Computed properties of Fe6CoPtPd2Ni2 (Cm)

Fe6CoPtPd2Ni2 was modelled from Fe3PtPdNi (Amm2; itself made from FePd by substitution) by replacing 50% of the Pt by Co in an ordered pattern.

PBEsol: plane-wave DFT, gave the structure
PET-OMat-S: machine-learned potential, relaxed for itself
r2SCAN: meta-GGA DFT, at the PBEsol geometry

Computing times, on virtual CPUs of a shared Intel Xeon (Granite Rapids) server
Method | k-points | One run
PBEsol | 6×6×5 | 1.8 min on 12 CPUs
r2SCAN | 6×6×5 | 3.7 min on 4 CPUs
PET-OMat-S | n/a | under 1 s on 1 CPU
One run is the wall time to compute the 12-atom cell from scratch, at fixed geometry with those k-points, plus any analysis of its bands, orbitals and charges, which differs between methods.

Bulk Fe6CoPtPd2Ni2 was computed with parallel spins. At its relaxed geometry under PBEsol, one antiparallel start ends about 210 meV per magnetic atom higher, and no other order was tried.

The crystal is monoclinic (Cm). Its primitive cell in POSCAR format:
Fe6CoPtPd2Ni2
1.0
3.6265 3.668 0.002
-3.6265 3.668 0.002
0 -1.831 5.4439
Fe Ni Pd Co Pt
6 2 2 1 1
Direct
0.493 0.5111 0.0077
0.0111 0.993 0.0077
0.6657 0.6704 0.6721
0.1704 0.1657 0.6721
0.8289 0.8308 0.3214
0.3308 0.3289 0.3214
0.4982 0.9982 0.0015
0.0029 0.5029 0.0021
0.6665 0.1665 0.6755
0.1701 0.6701 0.6691
0.3322 0.8322 0.3273
0.8302 0.3302 0.3224

Method | Formation energy (eV/atom) | Spin moment per atom (μB) | Volume per atom (Å³) | Bulk modulus (GPa)
PBEsol | −0.029 | 1.66 | 12.07 | n/a
PET-OMat-S | −0.056 | n/a | 12.59 | 154
r2SCAN | n/a | 1.80 | n/a | n/a

It has no band gap in PBEsol.

At 0 K, PET-OMat-S finds no imaginary vibration in a supercell of 48 atoms. Its PBEsol energy of mixing from Fe3PtPdNi and Fe3CoPdNi in the Amm2 structure is +5 meV/atom.